Relaxed structures from a DFT study of As on Mg's site in MgO (Fm-3m)

They can include metastable forms, forms that only their symmetry keeps from distorting, and reference structures, such as a clean host or a free molecule. Many lattices were held, and may come from another functional.

A supercell with the defect (1 As, 31 Mg and 32 O atoms, charge +3), relaxed in r2SCAN:
64
Lattice="0 8.3859 0 -8.3859 0 0 0 0 8.3859" pbc="T T T"
O -6.516 0.001 0
Mg -4.194 0.001 0
O -1.873 0.001 0
As -0.002 0.001 0
O -0.002 1.873 0
Mg -6.246 2.142 0
O -4.194 2.055 0
Mg -2.142 2.142 0
O -6.334 4.194 0
Mg -4.194 4.194 0
O -2.055 4.194 0
Mg -0.001 4.194 0
Mg -6.246 6.246 0
Mg -2.142 6.246 0
O -4.194 6.334 0
O -0.002 6.515 0
O -0.002 0.001 1.872
Mg -6.246 0.001 2.141
O -4.194 0.001 2.053
Mg -2.142 0.001 2.141
O -6.31 2.079 2.077
Mg -4.194 2.11 2.109
O -2.079 2.079 2.077
Mg -0.002 2.142 2.141
Mg -6.279 4.194 2.109
O -4.194 4.194 2.08
Mg -2.11 4.194 2.109
O -0.001 4.194 2.053
Mg -0.001 6.246 2.141
O -6.31 6.31 2.077
Mg -4.194 6.279 2.109
O -2.079 6.31 2.077
O -6.334 0.002 4.193
Mg -4.194 0.001 4.193
O -2.055 0.001 4.193
Mg -0.001 0.001 4.193
Mg -6.278 2.11 4.193
O -4.194 2.081 4.193
Mg -2.11 2.11 4.193
O -0.001 2.055 4.193
O -6.307 4.194 4.193
Mg -4.194 4.194 4.193
O -2.081 4.194 4.193
Mg -0.001 4.194 4.193
Mg -6.278 6.279 4.193
O -4.194 6.308 4.193
Mg -2.11 6.279 4.193
O -0.001 6.334 4.193
Mg -6.246 0.001 6.245
Mg -2.142 0.001 6.245
Mg -0.002 2.142 6.245
Mg -0.002 6.246 6.245
O -4.195 0.001 6.333
O -6.31 2.079 6.309
Mg -4.194 2.11 6.277
O -2.079 2.078 6.309
Mg -6.279 4.194 6.277
O -4.194 4.194 6.306
Mg -2.11 4.194 6.277
O -0.001 4.194 6.333
O -6.31 6.31 6.309
Mg -4.194 6.278 6.277
O -2.079 6.31 6.309
O -0.002 0.001 6.514

A supercell with the defect (1 As, 107 Mg and 108 O atoms, charge +3), relaxed in r2SCAN:
216
Lattice="0 12.5789 0 -12.5789 0 0 0 0 12.5789" pbc="T T T"
O -10.715 0 0
Mg -8.289 0 0
O -6.29 0 0
Mg -4.291 0 0
O -1.865 0 0
As 0 0 0
O 0 1.865 0
Mg -10.435 2.145 0
O -8.405 2.067 0
Mg -6.29 2.112 0
O -4.175 2.067 0
Mg -2.145 2.145 0
O -10.512 4.175 0
Mg -8.375 4.204 0
O -6.29 4.185 0
Mg -4.204 4.204 0
O -2.067 4.174 0
Mg 0 4.291 0
Mg -10.468 6.29 0
O -8.395 6.29 0
Mg -6.29 6.29 0
O -4.185 6.29 0
Mg -2.112 6.29 0
O 0 6.29 0
Mg 0 8.289 0
O -10.512 8.405 0
Mg -8.376 8.376 0
O -6.29 8.395 0
Mg -4.204 8.376 0
O -2.067 8.405 0
Mg -10.435 10.435 0
Mg -2.145 10.435 0
O -8.405 10.512 0
Mg -6.29 10.468 0
O -4.175 10.512 0
O 0 10.715 0
O -0.001 0 1.864
Mg -10.435 0 2.144
O -8.405 0 2.067
Mg -6.29 0.001 2.112
O -4.174 0 2.067
Mg -2.145 0 2.145
O -10.506 2.074 2.073
Mg -8.377 2.105 2.105
O -6.29 2.089 2.089
Mg -4.203 2.105 2.105
O -2.074 2.074 2.074
Mg -0.001 2.145 2.144
Mg -10.475 4.203 2.105
O -8.394 4.185 2.087
Mg -6.29 4.197 2.101
O -4.185 4.185 2.087
Mg -2.105 4.203 2.105
O -0.001 4.174 2.067
O -10.491 6.29 2.089
Mg -8.382 6.29 2.101
O -6.29 6.29 2.092
Mg -4.197 6.29 2.101
O -2.089 6.29 2.089
Mg -0.001 6.29 2.112
Mg -10.475 8.377 2.104
O -8.395 8.394 2.087
Mg -6.29 8.383 2.101
O -4.185 8.395 2.087
Mg -2.105 8.377 2.105
O -0.001 8.405 2.067
Mg -0.001 10.435 2.144
O -10.506 10.506 2.073
Mg -8.377 10.475 2.104
O -6.29 10.491 2.089
Mg -4.203 10.475 2.105
O -2.074 10.506 2.073
O -10.512 0 4.174
Mg -8.376 0.001 4.204
O -6.29 0 4.185
Mg -4.204 0.001 4.204
O -2.067 0 4.174
Mg -10.475 2.105 4.202
O -8.395 2.088 4.185
Mg -6.29 2.102 4.197
O -4.185 2.087 4.185
Mg -2.105 2.105 4.203
O 0 2.067 4.174
O -10.492 4.185 4.185
Mg -8.383 4.197 4.196
O -6.29 4.189 4.189
Mg -4.196 4.197 4.196
O -2.088 4.185 4.185
Mg 0 4.204 4.204
Mg -10.478 6.29 4.197
O -8.391 6.29 4.189
Mg -6.29 6.29 4.196
O -4.189 6.29 4.189
Mg -2.102 6.29 4.197
O -0.001 6.29 4.185
O -10.492 8.394 4.185
Mg -8.383 8.383 4.196
O -6.29 8.391 4.189
Mg -4.196 8.383 4.196
O -2.087 8.395 4.185
Mg 0 8.376 4.204
Mg -10.475 10.475 4.202
O -8.395 10.492 4.185
Mg -6.29 10.478 4.197
O -4.185 10.492 4.185
Mg -2.105 10.475 4.202
O 0 10.512 4.174
Mg 0 0.001 4.29
Mg -10.468 0.001 6.289
O -8.395 0 6.289
Mg -6.29 0 6.289
O -4.185 0 6.289
Mg -2.112 0 6.289
O 0 0 6.289
O -10.491 2.089 6.29
Mg -8.382 2.102 6.29
O -6.29 2.092 6.289
Mg -4.197 2.102 6.29
O -2.089 2.089 6.29
Mg 0 2.112 6.29
Mg -10.478 4.197 6.29
O -8.391 4.189 6.289
Mg -6.29 4.196 6.29
O -4.189 4.189 6.29
Mg -2.102 4.197 6.29
O 0 4.185 6.29
O -10.487 6.29 6.289
Mg -8.384 6.29 6.289
O -6.29 6.29 6.289
Mg -4.196 6.29 6.289
O -2.092 6.29 6.289
Mg 0 6.29 6.289
Mg -10.478 8.382 6.289
O -8.391 8.391 6.289
Mg -6.29 8.384 6.289
O -4.189 8.391 6.289
Mg -2.102 8.382 6.289
O 0 8.395 6.289
O -10.491 10.491 6.289
Mg -8.383 10.478 6.289
O -6.29 10.487 6.289
Mg -4.197 10.478 6.289
O -2.089 10.491 6.289
Mg 0 10.468 6.289
Mg 0 0 8.288
O -10.512 0 8.405
Mg -8.376 0 8.375
O -6.29 0 8.394
Mg -4.204 0 8.375
O -2.067 0 8.405
Mg -10.475 2.105 8.377
O -8.394 2.087 8.394
Mg -6.29 2.101 8.382
O -4.185 2.087 8.394
Mg -2.105 2.105 8.377
O 0 2.067 8.405
O -10.492 4.185 8.394
Mg -8.383 4.196 8.383
O -6.29 4.189 8.39
Mg -4.196 4.196 8.383
O -2.088 4.185 8.394
Mg 0 4.204 8.375
Mg -10.478 6.29 8.382
O -8.391 6.29 8.39
Mg -6.29 6.29 8.383
O -4.189 6.29 8.39
Mg -2.102 6.29 8.382
O -0.001 6.29 8.394
O -10.492 8.394 8.394
Mg -8.383 8.383 8.383
O -6.29 8.391 8.39
Mg -4.196 8.383 8.383
O -2.087 8.394 8.394
Mg 0 8.375 8.375
Mg -10.475 10.475 8.377
O -8.395 10.492 8.394
Mg -6.29 10.478 8.382
O -4.185 10.492 8.394
Mg -2.105 10.475 8.376
O 0 10.512 8.405
Mg -10.435 0 10.435
Mg -2.145 0 10.434
Mg 0 2.144 10.435
Mg 0 10.435 10.434
O -8.405 0 10.512
Mg -6.29 0 10.467
O -4.174 0 10.512
O -10.506 2.074 10.506
Mg -8.377 2.105 10.474
O -6.29 2.089 10.49
Mg -4.203 2.105 10.474
O -2.074 2.074 10.505
Mg -10.475 4.203 10.474
O -8.394 4.185 10.492
Mg -6.29 4.197 10.478
O -4.185 4.185 10.492
Mg -2.105 4.202 10.474
O -0.001 4.174 10.512
O -10.491 6.29 10.49
Mg -8.382 6.29 10.478
O -6.29 6.29 10.487
Mg -4.197 6.29 10.478
O -2.089 6.29 10.49
Mg -0.001 6.29 10.467
Mg -10.475 8.377 10.474
O -8.395 8.394 10.492
Mg -6.29 8.382 10.478
O -4.185 8.394 10.492
Mg -2.105 8.377 10.474
O -0.001 8.405 10.512
O -10.506 10.506 10.506
Mg -8.377 10.475 10.474
O -6.29 10.49 10.49
Mg -4.203 10.475 10.474
O -2.074 10.506 10.505
O 0 0 10.714

A supercell with the defect (1 As, 31 Mg and 32 O atoms, charge +3), relaxed in HSE06 with r2SCAN's correction to the forces for the k-mesh:
64
Lattice="0 8.3936 0 -8.3936 0 0 0 0 8.3936" pbc="T T T"
O -6.533 0.001 0
Mg -4.198 0.001 0
O -1.864 0.001 0
As -0.001 0.001 0
O -0.001 1.863 0
Mg -6.252 2.144 0
O -4.198 2.054 0
Mg -2.144 2.144 0
O -6.342 4.198 0
Mg -4.198 4.198 0
O -2.054 4.198 0
Mg -0.001 4.198 0
Mg -6.252 6.252 0
O -4.198 6.342 0
Mg -2.144 6.252 0
O -0.001 6.532 0
O -0.001 0.001 1.862
Mg -6.252 0.001 2.143
O -4.198 0.001 2.053
Mg -2.144 0.001 2.143
O -6.316 2.081 2.079
Mg -4.198 2.112 2.11
O -2.081 2.081 2.079
Mg -0.001 2.144 2.143
Mg -6.285 4.198 2.11
O -4.198 4.198 2.081
Mg -2.112 4.198 2.11
O -0.001 4.198 2.053
O -6.315 6.315 2.08
Mg -4.198 6.284 2.11
O -2.081 6.315 2.08
Mg -0.001 6.252 2.143
O -6.342 0.001 4.197
Mg -4.198 0.002 4.197
O -2.055 0.002 4.197
Mg -0.001 0.001 4.197
Mg -6.285 2.112 4.197
O -4.198 2.083 4.197
Mg -2.112 2.112 4.197
O -0.001 2.055 4.197
O -6.314 4.198 4.197
Mg -4.198 4.198 4.197
O -2.082 4.198 4.197
Mg -0.001 4.198 4.197
Mg -6.284 6.285 4.197
O -4.198 6.314 4.197
Mg -2.112 6.285 4.197
O -0.001 6.342 4.197
Mg -6.252 0.001 6.251
O -4.198 0.001 6.341
Mg -2.144 0.001 6.251
O -6.316 2.081 6.314
Mg -4.198 2.112 6.283
O -2.081 2.081 6.314
Mg -0.001 2.144 6.251
Mg -6.285 4.198 6.283
O -4.198 4.198 6.312
Mg -2.112 4.198 6.283
O -0.001 4.198 6.34
O -6.316 6.316 6.314
Mg -4.198 6.285 6.283
O -2.081 6.315 6.314
Mg -0.001 6.252 6.251
O -0.001 0.001 6.531

A supercell with the defect (1 As, 31 Mg and 32 O atoms, charge +3), relaxed in PBEsol with r2SCAN's correction to the forces for the k-mesh:
64
Lattice="0 8.4158 0 -8.4158 0 0 0 0 8.4158" pbc="T T T"
O -6.533 0.001 0
Mg -4.21 0.001 0
O -1.885 0.001 0
As -0.001 0.001 0
O -0.001 1.885 0
O -4.209 2.061 0
Mg -6.268 2.151 0
Mg -2.151 2.15 0
O -6.357 4.209 0
Mg -4.209 4.209 0
O -2.061 4.209 0
Mg -0.001 4.209 0
Mg -6.268 6.268 0
Mg -2.151 6.268 0
O -4.209 6.357 0
O -0.001 6.533 0
O -0.001 0.001 1.884
Mg -6.268 0.001 2.149
O -4.209 0.001 2.06
Mg -2.151 0.001 2.149
O -6.332 2.086 2.085
Mg -4.209 2.118 2.116
O -2.086 2.086 2.085
Mg -0.001 2.15 2.149
Mg -6.301 4.209 2.116
O -4.209 4.209 2.087
Mg -2.118 4.209 2.116
O -0.001 4.209 2.06
O -6.332 6.332 2.085
Mg -4.209 6.301 2.116
O -2.087 6.332 2.085
Mg -0.002 6.268 2.149
O -6.357 0.002 4.208
Mg -4.209 0.002 4.208
O -2.061 0.001 4.208
Mg -0.001 0.001 4.208
Mg -6.301 2.118 4.208
O -4.209 2.089 4.208
Mg -2.118 2.118 4.208
O -0.001 2.062 4.208
O -6.33 4.209 4.208
Mg -4.209 4.209 4.208
O -2.088 4.209 4.208
Mg -0.001 4.209 4.208
Mg -6.301 6.301 4.208
O -4.209 6.33 4.208
Mg -2.118 6.301 4.208
O -0.001 6.357 4.208
Mg -6.268 0.001 6.266
Mg -2.151 0.001 6.267
O -6.332 2.086 6.331
Mg -4.209 2.118 6.3
O -2.086 2.086 6.331
Mg -0.001 2.151 6.266
Mg -6.301 4.209 6.299
O -4.209 4.209 6.329
Mg -2.118 4.209 6.3
O -6.332 6.332 6.331
Mg -4.209 6.301 6.299
O -2.086 6.332 6.331
Mg -0.001 6.268 6.267
O -4.209 0.001 6.356
O -0.001 4.209 6.356
O -0.001 0.001 6.532
